Relaxed structures: InAlPSb

In InAlPSb, one P atom in 7 was replaced by Si or Ge. All runs used one cell of 28 atoms, in which the atoms and the lattice relaxed.

Si substituting for P in InAlPSb (R3m), 1 in 7, relaxed in PBE (VASP):
{"group": "R3", "cell": {"a": 11.401, "c": 21.137}, "sites": [["Al", "3a", 0, 0, 0.2193], ["Al", "9b", 0.0477, 0.238, 0.8906], ["Al", "9b", 0.144, 0.7141, 0.2228], ["In", "3a", 0, 0, 0.7071], ["In", "9b", 0.0475, 0.2355, 0.3729], ["In", "9b", 0.1409, 0.713, 0.7066], ["P", "9b", 0.0456, 0.2368, 0.0027], ["P", "9b", 0.1442, 0.7142, 0.3351], ["Sb", "3a", 0, 0, 0.8431], ["Sb", "9b", 0.0479, 0.24, 0.5094], ["Sb", "9b", 0.1411, 0.7143, 0.8421], ["Si", "3a", 0, 0, 0.334]]}

Ge substituting for P in InAlPSb (R3m), 1 in 7, relaxed in PBE (VASP):
{"group": "R3", "cell": {"a": 11.415, "c": 21.161}, "sites": [["Al", "3a", 0, 0, 0.2176], ["Al", "9b", 0.0476, 0.2378, 0.8907], ["Al", "9b", 0.1441, 0.7142, 0.2228], ["Ge", "3a", 0, 0, 0.3337], ["In", "3a", 0, 0, 0.7071], ["In", "9b", 0.0482, 0.2385, 0.3734], ["In", "9b", 0.1405, 0.7125, 0.7066], ["P", "9b", 0.0451, 0.2361, 0.0028], ["P", "9b", 0.1441, 0.7135, 0.3349], ["Sb", "3a", 0, 0, 0.8431], ["Sb", "9b", 0.048, 0.2402, 0.5097], ["Sb", "9b", 0.1406, 0.7146, 0.8419]]}
